Na2MnS2 (Ibam)

Na2MnS2 was derived from Na2CoS2 (Ibam) by replacing Co by Mn.

We optimised the atoms and lattice with plane-wave PBEsol in our DFT code, keeping the symmetry. For comparison we relaxed it with the hybrid HSE06 (our DFT code) and the machine-learned potential PET-OMat-S.

Computing times, on virtual CPUs of a shared AMD EPYC server
Method | k-points | One run
PBEsol (our DFT code) | 7×7×7 | 2.3 min on 1 CPU
rMS-RPBEl (VASP) | 7×7×7 | not given
r2SCAN (our DFT code) | 7×7×7 | 68 s on 2 CPUs
HSE06 (our DFT code) | 7×7×7 | 56 s on 16 CPUs
HISS (our DFT code) | 7×7×7 | 58 s on 16 CPUs
HSE06 (VASP) | 4×4×4 | not given
PET-OMat-S | n/a | under 1 s on 1 CPU
PBEsol+DMFT (w2dynamics) | 6×6×6 | not given
One run is the wall time to compute the 10-atom cell from scratch, at fixed geometry with those k-points, plus any analysis of its bands, orbitals and charges, which differs between methods. DMFT's k-points and times are for primitive cells, which can have fewer atoms, and one run covers its bands and all the iterations of its loop.

The formation energy's elemental references include antiferromagnetic fcc Mn and the S8 molecule. Bulk Na2MnS2 was computed with parallel spins. At its relaxed geometry under PBEsol, the lower of two antiparallel starts ends about 435 meV per magnetic atom lower, so the moment, gap and stability given are not the ground state's.

The crystal is orthorhombic (Ibam). Its primitive cell in fractional coordinates:
a, b, c = 7.071, 7.071, 7.071 Å; α, β, γ = 125°, 77.1°, 130.51°
Na 0.8558 0.6453 0.501
Na 0.1442 0.3547 0.499
Na 0.6442 0.1453 0.7895
Na 0.3558 0.8547 0.2105
S 0.6099 0.7187 0.3285
S 0.3901 0.2813 0.6715
S 0.8901 0.2187 0.1088
S 0.1099 0.7813 0.8912
Mn 0.75 0.75 0
Mn 0.25 0.25 0

At 0 K, PBEsol finds no imaginary vibration at the zone centre, though HSE06 finds it unstable in this magnetic order.

Property | PBEsol | HSE06 | PET-OMat-S
Band gap (eV) | 0.35 | 2.56 | n/a
Formation energy (eV/atom) | −0.854 | −1.188 | −0.915
Spin moment per atom (μB) | 1.00 | 1.00 | n/a
Volume per atom (Å³) | 21.37 | 22.46 | 22.14
Bulk modulus (GPa) | 33 | n/a | 29

In PBEsol the valence edge is mainly S p and Mn d; the conduction edge is mainly Mn d. Dynamical mean-field theory (PBEsol+DMFT in w2dynamics; U = 6 eV and J = 0.76 eV on Mn d; a static U of 3 eV on S p) describes the paramagnet at 600 K. Such results depend on U and J, and a gap is typically 0.6 eV off. The paramagnet is an insulator, whose gap is set by a wide band with few states. It has a gap of about 2.5 eV and unscreened d moments of up to 4.7 μB.